Relaxed structures: Sn5Ge7Si4

In Sn5Ge7Si4, one Sn atom in 15 (next to 3 Si and 1 Sn) was replaced by Al, Sb or Pb. All runs used one cell of 48 atoms, in which the atoms and the lattice relaxed.

Sn5Ge7Si4 (P3m1), relaxed in r2SCAN:
{"group": "P3m1", "cell": {"a": 4.16, "c": 27.442}, "sites": [["Ge", "1a", 0, 0, 0.0649], ["Ge", "1a", 0, 0, 0.2072], ["Ge", "1a", 0, 0, 0.4502], ["Ge", "1a", 0, 0, 0.5388], ["Ge", "1a", 0, 0, 0.6989], ["Ge", "1c", "2/3", "1/3", 0.1792], ["Ge", "1c", "2/3", "1/3", 0.6714], ["Si", "1a", 0, 0, 0.2949], ["Si", "1a", 0, 0, 0.7864], ["Si", "1b", "1/3", "2/3", 0.3189], ["Si", "1c", "2/3", "1/3", 0.0904], ["Sn", "1a", 0, 0, 0.9687], ["Sn", "1b", "1/3", "2/3", 0.4144], ["Sn", "1b", "1/3", "2/3", 0.8193], ["Sn", "1b", "1/3", "2/3", 0.9221], ["Sn", "1c", "2/3", "1/3", 0.5743]]}

Sn5Ge7Si4 (P3m1), relaxed in r2SCAN+rVV10:
{"group": "P3m1", "cell": {"a": 4.144, "c": 27.349}, "sites": [["Ge", "1a", 0, 0, 0.0649], ["Ge", "1a", 0, 0, 0.2072], ["Ge", "1a", 0, 0, 0.4503], ["Ge", "1a", 0, 0, 0.5389], ["Ge", "1a", 0, 0, 0.6987], ["Ge", "1c", "2/3", "1/3", 0.1792], ["Ge", "1c", "2/3", "1/3", 0.6715], ["Si", "1a", 0, 0, 0.295], ["Si", "1a", 0, 0, 0.7863], ["Si", "1b", "1/3", "2/3", 0.3189], ["Si", "1c", "2/3", "1/3", 0.0904], ["Sn", "1a", 0, 0, 0.9688], ["Sn", "1b", "1/3", "2/3", 0.4145], ["Sn", "1b", "1/3", "2/3", 0.8193], ["Sn", "1b", "1/3", "2/3", 0.9219], ["Sn", "1c", "2/3", "1/3", 0.5744]]}

Sn5Ge7Si4 (P3m1), relaxed in HISS:
{"group": "P3m1", "cell": {"a": 4.133, "c": 27.257}, "sites": [["Ge", "1a", 0, 0, 0.0639], ["Ge", "1a", 0, 0, 0.2069], ["Ge", "1a", 0, 0, 0.4505], ["Ge", "1a", 0, 0, 0.5395], ["Ge", "1a", 0, 0, 0.699], ["Ge", "1c", "2/3", "1/3", 0.1787], ["Ge", "1c", "2/3", "1/3", 0.6712], ["Si", "1a", 0, 0, 0.2948], ["Si", "1a", 0, 0, 0.7868], ["Si", "1b", "1/3", "2/3", 0.3199], ["Si", "1c", "2/3", "1/3", 0.0899], ["Sn", "1a", 0, 0, 0.9678], ["Sn", "1b", "1/3", "2/3", 0.4155], ["Sn", "1b", "1/3", "2/3", 0.8194], ["Sn", "1b", "1/3", "2/3", 0.9219], ["Sn", "1c", "2/3", "1/3", 0.5742]]}

Sn5Ge7Si4 (P3m1), relaxed in HSE06:
{"group": "P3m1", "cell": {"a": 4.158, "c": 27.446}, "sites": [["Ge", "1a", 0, 0, 0.064], ["Ge", "1a", 0, 0, 0.2072], ["Ge", "1a", 0, 0, 0.4503], ["Ge", "1a", 0, 0, 0.5392], ["Ge", "1a", 0, 0, 0.6991], ["Ge", "1c", "2/3", "1/3", 0.1788], ["Ge", "1c", "2/3", "1/3", 0.6713], ["Si", "1a", 0, 0, 0.2949], ["Si", "1a", 0, 0, 0.7868], ["Si", "1b", "1/3", "2/3", 0.3196], ["Si", "1c", "2/3", "1/3", 0.09], ["Sn", "1a", 0, 0, 0.968], ["Sn", "1b", "1/3", "2/3", 0.4151], ["Sn", "1b", "1/3", "2/3", 0.8195], ["Sn", "1b", "1/3", "2/3", 0.922], ["Sn", "1c", "2/3", "1/3", 0.5742]]}

Al substituting for Sn (next to 3 Si and 1 Sn) in Sn5Ge7Si4 (P3m1), 1 in 15, spin-polarized, relaxed in r2SCAN:
{"group": "P31m", "cell": {"a": 7.157, "c": 27.487}, "sites": [["Al", "1a", 0, 0, 0.1834], ["Ge", "3c", 0, 0.3329, 0.3273], ["Ge", "3c", 0, 0.3336, 0.8214], ["Ge", "3c", 0, 0.666, 0.2985], ["Ge", "3c", 0, 0.6666, 0.4609], ["Ge", "3c", 0, 0.6666, 0.549], ["Ge", "3c", 0, 0.6668, 0.7933], ["Ge", "3c", 0, 0.6672, 0.9363], ["Si", "1a", 0, 0, 0.681], ["Si", "2b", "1/3", "2/3", 0.6811], ["Si", "3c", 0, 0.3335, 0.9099], ["Si", "3c", 0, 0.6668, 0.7059], ["Si", "3c", 0, 0.6792, 0.2113], ["Sn", "1a", 0, 0, 0.0852], ["Sn", "1a", 0, 0, 0.5856], ["Sn", "2b", "1/3", "2/3", 0.0789], ["Sn", "2b", "1/3", "2/3", 0.1819], ["Sn", "2b", "1/3", "2/3", 0.5857], ["Sn", "3c", 0, 0.3333, 0.424], ["Sn", "3c", 0, 0.6754, 0.0322]]}

Al substituting for Sn (next to 3 Si and 1 Sn) in Sn5Ge7Si4 (P3m1), 1 in 15, spin-polarized, relaxed in PBEsol:
{"group": "P31m", "cell": {"a": 7.146, "c": 27.417}, "sites": [["Al", "1a", 0, 0, 0.184], ["Ge", "3c", 0, 0.3327, 0.3271], ["Ge", "3c", 0, 0.3337, 0.821], ["Ge", "3c", 0, 0.6657, 0.299], ["Ge", "3c", 0, 0.6665, 0.4609], ["Ge", "3c", 0, 0.6666, 0.5492], ["Ge", "3c", 0, 0.6669, 0.7931], ["Ge", "3c", 0, 0.6672, 0.9356], ["Si", "1a", 0, 0, 0.6815], ["Si", "2b", "1/3", "2/3", 0.6816], ["Si", "3c", 0, 0.3335, 0.9097], ["Si", "3c", 0, 0.6668, 0.7055], ["Si", "3c", 0, 0.679, 0.2115], ["Sn", "1a", 0, 0, 0.0858], ["Sn", "1a", 0, 0, 0.5861], ["Sn", "2b", "1/3", "2/3", 0.0792], ["Sn", "2b", "1/3", "2/3", 0.1823], ["Sn", "2b", "1/3", "2/3", 0.5861], ["Sn", "3c", 0, 0.3332, 0.4238], ["Sn", "3c", 0, 0.6762, 0.0316]]}

Al substituting for Sn (next to 3 Si and 1 Sn) in Sn5Ge7Si4 (P3m1), 1 in 15, spin-polarized, relaxed in r2SCAN+rVV10:
{"group": "P31m", "cell": {"a": 7.129, "c": 27.408}, "sites": [["Al", "1a", 0, 0, 0.8167], ["Ge", "3c", 0, 0.3328, 0.0637], ["Ge", "3c", 0, 0.3331, 0.2067], ["Ge", "3c", 0, 0.3334, 0.4511], ["Ge", "3c", 0, 0.3334, 0.5391], ["Ge", "3c", 0, 0.3341, 0.7015], ["Ge", "3c", 0, 0.6664, 0.1786], ["Ge", "3c", 0, 0.6671, 0.6726], ["Si", "1a", 0, 0, 0.319], ["Si", "2b", "1/3", "2/3", 0.3189], ["Si", "3c", 0, 0.3208, 0.7887], ["Si", "3c", 0, 0.3332, 0.2941], ["Si", "3c", 0, 0.6665, 0.0901], ["Sn", "1a", 0, 0, 0.4143], ["Sn", "1a", 0, 0, 0.9147], ["Sn", "2b", "1/3", "2/3", 0.4143], ["Sn", "2b", "1/3", "2/3", 0.8182], ["Sn", "2b", "1/3", "2/3", 0.921], ["Sn", "3c", 0, 0.3245, 0.9679], ["Sn", "3c", 0, 0.6668, 0.5761]]}

Al substituting for Sn (next to 3 Si and 1 Sn) in Sn5Ge7Si4 (P3m1), 1 in 15, spin-polarized, relaxed in HSE06:
{"group": "P31m", "cell": {"a": 7.149, "c": 27.503}, "sites": [["Al", "1a", 0, 0, 0.8162], ["Ge", "3c", 0, 0.3329, 0.0639], ["Ge", "3c", 0, 0.3332, 0.2072], ["Ge", "3c", 0, 0.3333, 0.5392], ["Ge", "3c", 0, 0.3334, 0.4507], ["Ge", "3c", 0, 0.334, 0.7014], ["Ge", "3c", 0, 0.6664, 0.1788], ["Ge", "3c", 0, 0.6671, 0.6718], ["Si", "1a", 0, 0, 0.3197], ["Si", "2b", "1/3", "2/3", 0.3197], ["Si", "3c", 0, 0.321, 0.7888], ["Si", "3c", 0, 0.3333, 0.2947], ["Si", "3c", 0, 0.6665, 0.0903], ["Sn", "1a", 0, 0, 0.4149], ["Sn", "1a", 0, 0, 0.9144], ["Sn", "2b", "1/3", "2/3", 0.4149], ["Sn", "2b", "1/3", "2/3", 0.8177], ["Sn", "2b", "1/3", "2/3", 0.9203], ["Sn", "3c", 0, 0.3248, 0.968], ["Sn", "3c", 0, 0.6667, 0.5751]]}

Sb substituting for Sn (next to 3 Si and 1 Sn) in Sn5Ge7Si4 (P3m1), 1 in 15, relaxed in r2SCAN:
{"group": "P31m", "cell": {"a": 7.219, "c": 27.489}, "sites": [["Ge", "3c", 0, 0.3327, 0.82], ["Ge", "3c", 0, 0.3337, 0.3298], ["Ge", "3c", 0, 0.6662, 0.9337], ["Ge", "3c", 0, 0.6663, 0.7922], ["Ge", "3c", 0, 0.6664, 0.4617], ["Ge", "3c", 0, 0.6666, 0.5504], ["Ge", "3c", 0, 0.6685, 0.3029], ["Sb", "1a", 0, 0, 0.1806], ["Si", "1a", 0, 0, 0.681], ["Si", "2b", "1/3", "2/3", 0.6809], ["Si", "3c", 0, 0.3317, 0.9087], ["Si", "3c", 0, 0.6652, 0.2156], ["Si", "3c", 0, 0.6666, 0.7046], ["Sn", "1a", 0, 0, 0.0745], ["Sn", "1a", 0, 0, 0.5854], ["Sn", "2b", "1/3", "2/3", 0.0775], ["Sn", "2b", "1/3", "2/3", 0.1802], ["Sn", "2b", "1/3", "2/3", 0.5854], ["Sn", "3c", 0, 0.333, 0.427], ["Sn", "3c", 0, 0.6628, 0.0301]]}

Sb substituting for Sn (next to 3 Si and 1 Sn) in Sn5Ge7Si4 (P3m1), 1 in 15, relaxed in PBEsol:
{"group": "P31m", "cell": {"a": 7.184, "c": 27.486}, "sites": [["Ge", "3c", 0, 0.3336, 0.8202], ["Ge", "3c", 0, 0.3347, 0.3289], ["Ge", "3c", 0, 0.6666, 0.933], ["Ge", "3c", 0, 0.6666, 0.5504], ["Ge", "3c", 0, 0.6667, 0.7927], ["Ge", "3c", 0, 0.667, 0.4621], ["Ge", "3c", 0, 0.6687, 0.3027], ["Sb", "1a", 0, 0, 0.1802], ["Si", "1a", 0, 0, 0.6821], ["Si", "2b", "1/3", "2/3", 0.6822], ["Si", "3c", 0, 0.3334, 0.9087], ["Si", "3c", 0, 0.665, 0.2155], ["Si", "3c", 0, 0.6666, 0.7052], ["Sn", "1a", 0, 0, 0.0744], ["Sn", "1a", 0, 0, 0.587], ["Sn", "2b", "1/3", "2/3", 0.0774], ["Sn", "2b", "1/3", "2/3", 0.1801], ["Sn", "2b", "1/3", "2/3", 0.587], ["Sn", "3c", 0, 0.3337, 0.4258], ["Sn", "3c", 0, 0.6622, 0.0292]]}

Sb substituting for Sn (next to 3 Si and 1 Sn) in Sn5Ge7Si4 (P3m1), 1 in 15, relaxed in r2SCAN+rVV10:
{"group": "P31m", "cell": {"a": 7.182, "c": 27.421}, "sites": [["Ge", "3c", 0, 0.333, 0.8202], ["Ge", "3c", 0, 0.334, 0.3296], ["Ge", "3c", 0, 0.6663, 0.9336], ["Ge", "3c", 0, 0.6664, 0.7925], ["Ge", "3c", 0, 0.6667, 0.5502], ["Ge", "3c", 0, 0.6667, 0.4617], ["Ge", "3c", 0, 0.6685, 0.3029], ["Sb", "1a", 0, 0, 0.1804], ["Si", "1a", 0, 0, 0.681], ["Si", "2b", "1/3", "2/3", 0.681], ["Si", "3c", 0, 0.3323, 0.9088], ["Si", "3c", 0, 0.6653, 0.2157], ["Si", "3c", 0, 0.6666, 0.7049], ["Sn", "1a", 0, 0, 0.0745], ["Sn", "1a", 0, 0, 0.5856], ["Sn", "2b", "1/3", "2/3", 0.0777], ["Sn", "2b", "1/3", "2/3", 0.1803], ["Sn", "2b", "1/3", "2/3", 0.5856], ["Sn", "3c", 0, 0.3334, 0.4266], ["Sn", "3c", 0, 0.6624, 0.0298]]}

Pb substituting for Sn (next to 3 Si and 1 Sn) in Sn5Ge7Si4 (P3m1), 1 in 15, relaxed in r2SCAN:
{"group": "P31m", "cell": {"a": 7.214, "c": 27.479}, "sites": [["Ge", "3c", 0, 0.333, 0.3291], ["Ge", "3c", 0, 0.3331, 0.8205], ["Ge", "3c", 0, 0.666, 0.9347], ["Ge", "3c", 0, 0.6661, 0.3017], ["Ge", "3c", 0, 0.6664, 0.4615], ["Ge", "3c", 0, 0.6666, 0.7926], ["Ge", "3c", 0, 0.6666, 0.55], ["Pb", "1a", 0, 0, 0.1802], ["Si", "1a", 0, 0, 0.6811], ["Si", "2b", "1/3", "2/3", 0.6811], ["Si", "3c", 0, 0.333, 0.9092], ["Si", "3c", 0, 0.661, 0.2144], ["Si", "3c", 0, 0.6666, 0.705], ["Sn", "1a", 0, 0, 0.0757], ["Sn", "1a", 0, 0, 0.5856], ["Sn", "2b", "1/3", "2/3", 0.0779], ["Sn", "2b", "1/3", "2/3", 0.1807], ["Sn", "2b", "1/3", "2/3", 0.5857], ["Sn", "3c", 0, 0.333, 0.4261], ["Sn", "3c", 0, 0.6644, 0.0307]]}

Pb substituting for Sn (next to 3 Si and 1 Sn) in Sn5Ge7Si4 (P3m1), 1 in 15, relaxed in PBEsol:
{"group": "P31m", "cell": {"a": 7.199, "c": 27.422}, "sites": [["Ge", "3c", 0, 0.3331, 0.3285], ["Ge", "3c", 0, 0.3331, 0.8204], ["Ge", "3c", 0, 0.6659, 0.9343], ["Ge", "3c", 0, 0.6661, 0.3016], ["Ge", "3c", 0, 0.6664, 0.4617], ["Ge", "3c", 0, 0.6665, 0.7928], ["Ge", "3c", 0, 0.6666, 0.5502], ["Pb", "1a", 0, 0, 0.1798], ["Si", "1a", 0, 0, 0.682], ["Si", "2b", "1/3", "2/3", 0.682], ["Si", "3c", 0, 0.333, 0.9093], ["Si", "3c", 0, 0.6612, 0.2143], ["Si", "3c", 0, 0.6666, 0.7051], ["Sn", "1a", 0, 0, 0.0754], ["Sn", "1a", 0, 0, 0.5866], ["Sn", "2b", "1/3", "2/3", 0.078], ["Sn", "2b", "1/3", "2/3", 0.1806], ["Sn", "2b", "1/3", "2/3", 0.5866], ["Sn", "3c", 0, 0.333, 0.4255], ["Sn", "3c", 0, 0.6639, 0.0304]]}

Pb substituting for Sn (next to 3 Si and 1 Sn) in Sn5Ge7Si4 (P3m1), 1 in 15, relaxed in r2SCAN+rVV10:
{"group": "P31m", "cell": {"a": 7.186, "c": 27.386}, "sites": [["Ge", "3c", 0, 0.3334, 0.4501], ["Ge", "3c", 0, 0.3334, 0.2074], ["Ge", "3c", 0, 0.3336, 0.5386], ["Ge", "3c", 0, 0.3339, 0.6982], ["Ge", "3c", 0, 0.334, 0.0653], ["Ge", "3c", 0, 0.6669, 0.1795], ["Ge", "3c", 0, 0.667, 0.671], ["Pb", "1a", 0, 0, 0.8198], ["Si", "1a", 0, 0, 0.3189], ["Si", "2b", "1/3", "2/3", 0.3189], ["Si", "3c", 0, 0.3334, 0.2951], ["Si", "3c", 0, 0.339, 0.7855], ["Si", "3c", 0, 0.667, 0.0907], ["Sn", "1a", 0, 0, 0.4144], ["Sn", "1a", 0, 0, 0.9241], ["Sn", "2b", "1/3", "2/3", 0.4144], ["Sn", "2b", "1/3", "2/3", 0.8193], ["Sn", "2b", "1/3", "2/3", 0.9219], ["Sn", "3c", 0, 0.3356, 0.9693], ["Sn", "3c", 0, 0.667, 0.574]]}

Pb substituting for Sn (next to 3 Si and 1 Sn) in Sn5Ge7Si4 (P3m1), 1 in 15, relaxed in HISS:
{"group": "P31m", "cell": {"a": 7.166, "c": 27.307}, "sites": [["Ge", "3c", 0, 0.3334, 0.4504], ["Ge", "3c", 0, 0.3334, 0.2072], ["Ge", "3c", 0, 0.3335, 0.5392], ["Ge", "3c", 0, 0.3339, 0.6984], ["Ge", "3c", 0, 0.3339, 0.0642], ["Ge", "3c", 0, 0.6668, 0.179], ["Ge", "3c", 0, 0.667, 0.6709], ["Pb", "1a", 0, 0, 0.8196], ["Si", "1a", 0, 0, 0.32], ["Si", "2b", "1/3", "2/3", 0.32], ["Si", "3c", 0, 0.3334, 0.295], ["Si", "3c", 0, 0.3385, 0.786], ["Si", "3c", 0, 0.6669, 0.0902], ["Sn", "1a", 0, 0, 0.4154], ["Sn", "1a", 0, 0, 0.9236], ["Sn", "2b", "1/3", "2/3", 0.4154], ["Sn", "2b", "1/3", "2/3", 0.8194], ["Sn", "2b", "1/3", "2/3", 0.9218], ["Sn", "3c", 0, 0.3351, 0.9683], ["Sn", "3c", 0, 0.6669, 0.574]]}

Pb substituting for Sn (next to 3 Si and 1 Sn) in Sn5Ge7Si4 (P3m1), 1 in 15, relaxed in HSE06:
{"group": "P31m", "cell": {"a": 7.211, "c": 27.48}, "sites": [["Ge", "3c", 0, 0.3334, 0.4501], ["Ge", "3c", 0, 0.3334, 0.2073], ["Ge", "3c", 0, 0.3335, 0.539], ["Ge", "3c", 0, 0.3339, 0.6986], ["Ge", "3c", 0, 0.334, 0.0644], ["Ge", "3c", 0, 0.6668, 0.179], ["Ge", "3c", 0, 0.667, 0.6708], ["Pb", "1a", 0, 0, 0.8198], ["Si", "1a", 0, 0, 0.3197], ["Si", "2b", "1/3", "2/3", 0.3197], ["Si", "3c", 0, 0.3334, 0.295], ["Si", "3c", 0, 0.3387, 0.7861], ["Si", "3c", 0, 0.6669, 0.0903], ["Sn", "1a", 0, 0, 0.4151], ["Sn", "1a", 0, 0, 0.924], ["Sn", "2b", "1/3", "2/3", 0.415], ["Sn", "2b", "1/3", "2/3", 0.8195], ["Sn", "2b", "1/3", "2/3", 0.922], ["Sn", "3c", 0, 0.3354, 0.9685], ["Sn", "3c", 0, 0.667, 0.5738]]}
